Relaxed structures: Zr3CN2

Biaxial strain was applied to Zr3CN2 in the (0001) plane. Positive strain is tensile. Indices refer to the conventional cell of the ordered crystal (P-3m1). On the cubic axes of the simpler crystal in which C and N aren't told apart, (0001) is of the type {111}. The atoms and the rest of the lattice relaxed, so that the only stress is the imposed one.

Zr3CN2 (P-3m1), -2% biaxial strain in the (0001) plane, relaxed in PBEsol (VASP):
{"group": "P-3m1", "cell": {"a": 3.189, "c": 8.061}, "sites": [["C", "1a", 0, 0, 0], ["N", "2d", "1/3", "2/3", 0.3378], ["Zr", "1b", 0, 0, 0.5], ["Zr", "2d", "1/3", "2/3", 0.8343]]}

Zr3CN2 (P-3m1), -1% biaxial strain in the (0001) plane, relaxed in PBEsol (VASP):
{"group": "P-3m1", "cell": {"a": 3.222, "c": 8.001}, "sites": [["C", "1a", 0, 0, 0], ["N", "2d", "1/3", "2/3", 0.3382], ["Zr", "1b", 0, 0, 0.5], ["Zr", "2d", "1/3", "2/3", 0.8344]]}

Zr3CN2 (P-3m1), +1% biaxial strain in the (0001) plane, relaxed in PBEsol (VASP):
{"group": "P-3m1", "cell": {"a": 3.287, "c": 7.89}, "sites": [["C", "1a", 0, 0, 0], ["N", "2d", "1/3", "2/3", 0.339], ["Zr", "1b", 0, 0, 0.5], ["Zr", "2d", "1/3", "2/3", 0.8345]]}

Zr3CN2 (P-3m1), +2% biaxial strain in the (0001) plane, relaxed in PBEsol (VASP):
{"group": "P-3m1", "cell": {"a": 3.319, "c": 7.84}, "sites": [["C", "1a", 0, 0, 0], ["N", "2d", "1/3", "2/3", 0.3394], ["Zr", "1b", 0, 0, 0.5], ["Zr", "2d", "1/3", "2/3", 0.8345]]}

Zr3CN2 (P-3m1), +2% biaxial strain in the (0001) plane, other dimensions held, relaxed in PBEsol (VASP):
{"group": "P-3m1", "cell": {"a": 3.319, "c": 7.943}, "sites": [["C", "1a", 0, 0, 0], ["N", "2d", "1/3", "2/3", 0.3395], ["Zr", "1b", 0, 0, 0.5], ["Zr", "2d", "1/3", "2/3", 0.8349]]}
